Relaxed structures: GeSi2C2Sn

The amount of Ga in GeSi2C2Sn was varied, by putting it in place of one Si atom (next to 4 Ge) in cells of 36 and 12 atoms. In each cell the atoms and the lattice relaxed.

GeSi2C2Sn (P3m1), relaxed in PBEsol (GPAW):
{"group": "P3m1", "cell": {"a": 3.492, "c": 17.615}, "sites": [["C", "1a", 0, 0, 0.3904], ["C", "1b", "1/3", "2/3", 0.6965], ["C", "1c", "2/3", "1/3", 0.2214], ["C", "1c", "2/3", "1/3", 0.5281], ["Ge", "1a", 0, 0, 0.8633], ["Ge", "1b", "1/3", "2/3", 0.0572], ["Si", "1a", 0, 0, 0.497], ["Si", "1a", 0, 0, 0.9971], ["Si", "1b", "1/3", "2/3", 0.1926], ["Si", "1b", "1/3", "2/3", 0.8026], ["Sn", "1c", "2/3", "1/3", 0.3474], ["Sn", "1c", "2/3", "1/3", 0.6526]]}

Ga substituting for Si (next to 4 Ge) in GeSi2C2Sn (P3m1), 8.33% Ga, relaxed in PBEsol (GPAW):
{"group": "P31m", "cell": {"a": 6.013, "c": 17.788}, "sites": [["C", "1a", 0, 0, 0.3913], ["C", "2b", "1/3", "2/3", 0.3914], ["C", "3c", 0, 0.3357, 0.6951], ["C", "3c", 0, 0.6667, 0.2234], ["C", "3c", 0, 0.6673, 0.5278], ["Ga", "1a", 0, 0, 0.9901], ["Ge", "1a", 0, 0, 0.858], ["Ge", "2b", "1/3", "2/3", 0.8645], ["Ge", "3c", 0, 0.3293, 0.0602], ["Si", "1a", 0, 0, 0.4967], ["Si", "2b", "1/3", "2/3", 0.4969], ["Si", "2b", "1/3", "2/3", 0.9985], ["Si", "3c", 0, 0.3341, 0.1942], ["Si", "3c", 0, 0.3367, 0.8001], ["Sn", "3c", 0, 0.6668, 0.3481], ["Sn", "3c", 0, 0.6679, 0.6511]]}

Ga substituting for Si (next to 4 Ge) in GeSi2C2Sn (P3m1), 25% Ga, relaxed in PBEsol (GPAW):
12
Lattice="3.4418 0 0 -1.7209 2.9807 0 0 0 18.1101" pbc="T T T"
Ge 0 1.987 1.204
Si 0 1.987 3.6
C 1.721 0.994 4.12
Sn 1.721 0.994 6.343
C 0 0 7.125
Si 0 0 9
C 1.721 0.994 9.554
Sn 1.721 0.994 11.75
C 0 1.987 12.543
Si 0 1.987 14.408
Ge 0 0 15.538
Ga 0 0 17.935
